Relaxed structures: VPd7

Films of VPd7 with (100) faces were cut to different thicknesses. Each has the bulk's composition, and bare surfaces. The in-plane lattice was held at the bulk's, and all atoms relaxed.

The (100) surface of VPd7 (I4/mmm), 3.9 Å film, relaxed in r2SCAN:
16
Lattice="15.3287 0 0 0 3.9052 0 0 0 14.9354" pbc="T T F"
Pd 0 1.953 5.846
Pd 2.038 0 6.234
Pd 13.291 0 6.234
Pd 3.969 1.953 6.552
Pd 11.359 1.953 6.552
Pd 6.157 0 6.827
Pd 9.172 0 6.827
V 0 0 7.41
V 7.664 1.953 7.525
Pd 1.508 1.953 8.108
Pd 13.821 1.953 8.108
Pd 3.695 0 8.384
Pd 11.634 0 8.384
Pd 5.626 1.953 8.702
Pd 9.702 1.953 8.702
Pd 7.664 0 9.089

The (100) surface of VPd7 (I4/mmm), 3.9 Å film, relaxed in PBEsol:
16
Lattice="15.255 0 0 0 3.8708 0 0 0 14.9354" pbc="T T F"
Pd 0 1.935 5.897
Pd 2.03 0 6.241
Pd 13.225 0 6.241
Pd 3.952 1.935 6.562
Pd 11.303 1.935 6.562
Pd 6.086 0 6.836
Pd 9.169 0 6.836
V 0 0 7.455
V 7.627 1.935 7.481
Pd 1.541 1.935 8.1
Pd 13.714 1.935 8.1
Pd 3.675 0 8.373
Pd 11.58 0 8.373
Pd 5.598 1.935 8.694
Pd 9.657 1.935 8.694
Pd 7.627 0 9.039

The (100) surface of VPd7 (I4/mmm), 5.8 Å film, spin-polarized, relaxed in r2SCAN:
24
Lattice="15.3287 0 0 0 3.9052 0 0 0 16.8708" pbc="T T F"
Pd 5.903 0 6.42
Pd 9.426 0 6.42
Pd 3.839 1.953 6.492
Pd 11.49 1.953 6.492
Pd 1.851 0 6.579
Pd 13.477 0 6.579
Pd 0 1.953 6.57
V 7.664 1.953 6.626
V 0 0 8.435
Pd 3.896 0 8.435
Pd 7.664 0 8.435
Pd 11.432 0 8.435
Pd 1.897 1.953 8.435
Pd 5.795 1.953 8.435
Pd 9.534 1.953 8.435
Pd 13.431 1.953 8.435
V 7.664 1.953 10.245
Pd 1.851 0 10.291
Pd 13.477 0 10.291
Pd 0 1.953 10.301
Pd 3.839 1.953 10.379
Pd 11.49 1.953 10.379
Pd 5.903 0 10.451
Pd 9.426 0 10.451

The (100) surface of VPd7 (I4/mmm), 5.8 Å film, spin-polarized, relaxed in PBEsol:
24
Lattice="15.255 0 0 0 3.8708 0 0 0 16.8708" pbc="T T F"
Pd 5.915 0 6.436
Pd 9.34 0 6.436
Pd 3.858 1.935 6.51
Pd 11.397 1.935 6.51
Pd 1.861 0 6.603
Pd 13.394 0 6.603
Pd 0 1.935 6.617
V 7.627 1.935 6.675
V 0 0 8.435
Pd 3.898 0 8.435
Pd 7.627 0 8.435
Pd 11.357 0 8.435
Pd 1.924 1.935 8.435
Pd 5.791 1.935 8.435
Pd 9.464 1.935 8.435
Pd 13.331 1.935 8.435
V 7.627 1.935 10.196
Pd 1.861 0 10.268
Pd 13.394 0 10.268
Pd 0 1.935 10.254
Pd 5.915 0 10.435
Pd 9.34 0 10.435
Pd 3.858 1.935 10.361
Pd 11.397 1.935 10.361

The (100) surface of VPd7 (I4/mmm), 7.7 Å film, relaxed in r2SCAN:
32
Lattice="15.3287 0 0 0 3.9052 0 0 0 18.8061" pbc="T T F"
Pd 1.975 0 6.42
Pd 13.354 0 6.42
Pd 0 1.953 6.358
Pd 6.127 0 6.483
Pd 9.202 0 6.483
Pd 4.023 1.953 6.506
Pd 11.305 1.953 6.506
V 7.664 1.953 6.975
V 0 0 8
Pd 1.902 1.953 8.259
Pd 13.427 1.953 8.259
Pd 3.921 0 8.407
Pd 11.408 0 8.407
Pd 5.838 1.953 8.569
Pd 9.491 1.953 8.569
Pd 7.664 0 8.703
Pd 0 1.953 10.103
Pd 1.826 0 10.237
Pd 13.502 0 10.237
Pd 3.744 1.953 10.399
Pd 11.585 1.953 10.399
Pd 5.762 0 10.547
Pd 9.566 0 10.547
V 7.664 1.953 10.807
V 0 0 11.831
Pd 3.641 0 12.3
Pd 11.688 0 12.3
Pd 1.538 1.953 12.323
Pd 13.791 1.953 12.323
Pd 7.664 0 12.448
Pd 5.689 1.953 12.386
Pd 9.639 1.953 12.386

The (100) surface of VPd7 (I4/mmm), 7.7 Å film, relaxed in PBEsol:
32
Lattice="15.255 0 0 0 3.8708 0 0 0 18.8061" pbc="T T F"
Pd 0 1.935 6.409
Pd 1.966 0 6.459
Pd 6.041 0 6.53
Pd 9.214 0 6.53
Pd 13.289 0 6.459
Pd 3.984 1.935 6.536
Pd 11.271 1.935 6.536
V 7.627 1.935 6.933
V 0 0 8.058
Pd 1.889 1.935 8.288
Pd 13.366 1.935 8.288
Pd 3.892 0 8.419
Pd 11.363 0 8.419
Pd 5.806 1.935 8.567
Pd 9.449 1.935 8.567
Pd 7.627 0 8.664
Pd 0 1.935 10.142
Pd 1.821 0 10.239
Pd 13.434 0 10.239
Pd 3.735 1.935 10.387
Pd 11.52 1.935 10.387
Pd 5.739 0 10.518
Pd 9.516 0 10.518
V 7.627 1.935 10.748
V 0 0 11.873
Pd 3.643 0 12.27
Pd 11.612 0 12.27
Pd 1.586 1.935 12.276
Pd 5.661 1.935 12.347
Pd 9.594 1.935 12.347
Pd 13.669 1.935 12.276
Pd 7.627 0 12.397

The (100) surface of VPd7 (I4/mmm), 9.7 Å film, spin-polarized, relaxed in r2SCAN (doubtful):
40
Lattice="15.3287 0 0 0 3.9052 0 0 0 20.7415" pbc="T T F"
Pd 5.916 0 6.431
Pd 9.413 0 6.431
Pd 1.872 0 6.513
Pd 13.457 0 6.513
Pd 0 1.953 6.463
Pd 3.836 1.953 6.489
Pd 11.492 1.953 6.489
V 7.664 1.953 6.651
V 0 0 8.271
Pd 3.833 0 8.418
Pd 11.495 0 8.418
Pd 1.824 1.953 8.407
Pd 5.789 1.953 8.416
Pd 9.54 1.953 8.416
Pd 13.505 1.953 8.407
Pd 7.664 0 8.491
Pd 1.793 0 10.371
Pd 5.778 0 10.371
Pd 9.551 0 10.371
Pd 13.535 0 10.371
Pd 0 1.953 10.371
Pd 3.775 1.953 10.371
V 7.664 1.953 10.371
Pd 11.554 1.953 10.371
Pd 3.833 0 12.323
Pd 7.664 0 12.251
Pd 11.495 0 12.323
Pd 1.824 1.953 12.334
Pd 5.789 1.953 12.325
Pd 9.54 1.953 12.325
Pd 13.505 1.953 12.334
V 0 0 12.47
V 7.664 1.953 14.09
Pd 1.872 0 14.228
Pd 13.457 0 14.228
Pd 5.916 0 14.311
Pd 9.413 0 14.311
Pd 0 1.953 14.279
Pd 3.836 1.953 14.252
Pd 11.492 1.953 14.252

The (100) surface of VPd7 (I4/mmm), 9.7 Å film, spin-polarized, relaxed in PBEsol:
40
Lattice="15.255 0 0 0 3.8708 0 0 0 20.7415" pbc="T T F"
Pd 5.936 0 6.446
Pd 9.319 0 6.446
Pd 0 1.935 6.545
Pd 3.841 1.935 6.524
Pd 11.414 1.935 6.524
Pd 1.875 0 6.567
Pd 13.38 0 6.567
V 7.627 1.935 6.732
V 0 0 8.307
Pd 3.841 0 8.424
Pd 11.414 0 8.424
Pd 1.845 1.935 8.437
Pd 5.786 1.935 8.43
Pd 9.469 1.935 8.43
Pd 13.41 1.935 8.437
Pd 7.627 0 8.486
Pd 1.812 0 10.371
Pd 5.775 0 10.371
Pd 9.48 0 10.371
Pd 13.443 0 10.371
Pd 0 1.935 10.371
Pd 3.791 1.935 10.371
V 7.627 1.935 10.371
Pd 11.464 1.935 10.371
Pd 3.841 0 12.318
Pd 7.627 0 12.256
Pd 11.414 0 12.318
Pd 1.845 1.935 12.304
Pd 5.786 1.935 12.312
Pd 9.469 1.935 12.312
Pd 13.41 1.935 12.304
V 0 0 12.434
V 7.627 1.935 14.01
Pd 1.875 0 14.175
Pd 13.38 0 14.175
Pd 0 1.935 14.197
Pd 3.841 1.935 14.218
Pd 11.414 1.935 14.218
Pd 5.936 0 14.295
Pd 9.319 0 14.295
